Hexagonal TbFe6Sn4Ge2 from first principles

The starting structure is Materials Project mp-1208394.

VASP relaxed the atoms and the lattice in PBE, with PBE PAW potentials (Fe_pv, Ge_d, Sn_d, Tb_3), a 520 eV cutoff, Gaussian smearing of 0.1 eV and 6×6×3 k-points along the computed cell's own vectors. The spins are collinear and spin–orbit coupling is left out, so no moment has an orbital part. An atom's moment is the part within a sphere round it, so the atoms' moments needn't add up to the cell's. In a test, such moments on V to Ni lay typically 0.2 to 0.4 μB from measured ordered moments. In a test, a search of spin orders like the one below ended with antiparallel spins for three in four known antiferromagnets, and with parallel ones for seven in eight ferromagnets.

Computing times, on virtual CPUs of a shared Intel Xeon server
Method | k-points | Work | Runs | Total CPU time
PBE (VASP) | 6×6×3 | 1 cell of 13 atoms, relaxed | 5 | 5 h
A total includes any relaxation, mostly from another method's geometry, and further runs for band edges, spin states, other properties or references, whose cells and meshes can differ.

The 4f electrons of Tb are frozen in the core, as in Tb³⁺, so no computed moment includes theirs. By Hund's rules the free ion has 9 μB, from spin and orbit together, and a crystal's field can lower that. The PBE formation energy is against the pure elements, each relaxed by the same method, and has no fitted corrections. In a test on known compounds, such values lay typically 0.05 eV per atom from measured enthalpies, and over 0.18 in one case of ten. It doesn't show whether the crystal is stable against other compounds.

The crystal is hexagonal (P6/mmm). Its 13-atom cell in POSCAR format:
TbFe6Sn4Ge2
1.0
5.2998 0 0
-2.6499 4.5898 0
0 0 8.742
Fe Ge Sn Tb
6 2 4 1
Direct
0.5 0 0.2322
0.5 0 0.7678
0 0.5 0.2322
0 0.5 0.7678
0.5 0.5 0.2322
0.5 0.5 0.7678
0.3333 0.6667 0
0.6667 0.3333 0
0.3333 0.6667 0.5
0.6667 0.3333 0.5
0 0 0.3362
0 0 0.6638
0 0 0

Spin moments in μB, without the 4f electrons of Tb, in the same order of atoms:
PBE: 2.21 2.21 2.21 2.21 2.21 2.21 −0.08 −0.08 −0.05 −0.05 −0.08 −0.08 −0.17

Property | Method and value
Net spin moment of the 13-atom cell, without the 4f electrons of Tb | PBE gives 12.46 μB
Formation energy | PBE gives −0.182 eV/atom
Volume | PBE gives 16.36 Å³ per atom

In PBE the state given has parallel spins, and no gap or one of under 0.1 eV. Its spins started with sizes of 3 μB on Fe. The crystal was first relaxed from a start with parallel spins, and two other patterns of signs were then tried at that geometry. The first state is the one given. The nearest other had antiparallel spins that cancel, and lay 6 meV per atom of Fe above it. So small a difference leaves the true order open. The relaxation kept the symmetry of the atoms and their starting spins. Any distortions of under 0.02 Å were then averaged out.